Relaxed structures: Rb2NiF6

In Rb2NiF6, every Rb atom was replaced by K or Cs. Each began in the structure of Rb2NiF6, and the atoms and the lattice relaxed within its symmetry.

Rb2NiF6 (Fm-3m), relaxed in PBEsol (Quantum ESPRESSO):
{"group": "Fm-3m", "cell": {"a": 8.411}, "sites": [["F", "24e", 0, 0, 0.2126], ["Ni", "4a", 0, 0, 0], ["Rb", "8c", 0.25, 0.25, 0.25]]}

Rb2NiF6 (Fm-3m), relaxed in LAK (VASP):
{"group": "Fm-3m", "cell": {"a": 8.341}, "sites": [["F", "24e", 0, 0, 0.2159], ["Ni", "4a", 0, 0, 0], ["Rb", "8c", 0.25, 0.25, 0.25]]}

Cs2NiF6 (Fm-3m), relaxed in PBEsol (Quantum ESPRESSO):
{"group": "Fm-3m", "cell": {"a": 8.844}, "sites": [["Cs", "8c", 0.25, 0.25, 0.25], ["F", "24e", 0, 0, 0.2024], ["Ni", "4a", 0, 0, 0]]}

Cs2NiF6 (Fm-3m), relaxed in LAK (VASP):
{"group": "Fm-3m", "cell": {"a": 8.849}, "sites": [["Cs", "8c", 0.25, 0.25, 0.25], ["F", "24e", 0, 0, 0.2037], ["Ni", "4a", 0, 0, 0]]}

K2NiF6 (Fm-3m), held on the lattice of Rb2NiF6, relaxed in PBEsol (Quantum ESPRESSO):
{"group": "Fm-3m", "cell": {"a": 8.411}, "sites": [["F", "24e", 0, 0, 0.2128], ["K", "8c", 0.25, 0.25, 0.25], ["Ni", "4a", 0, 0, 0]]}
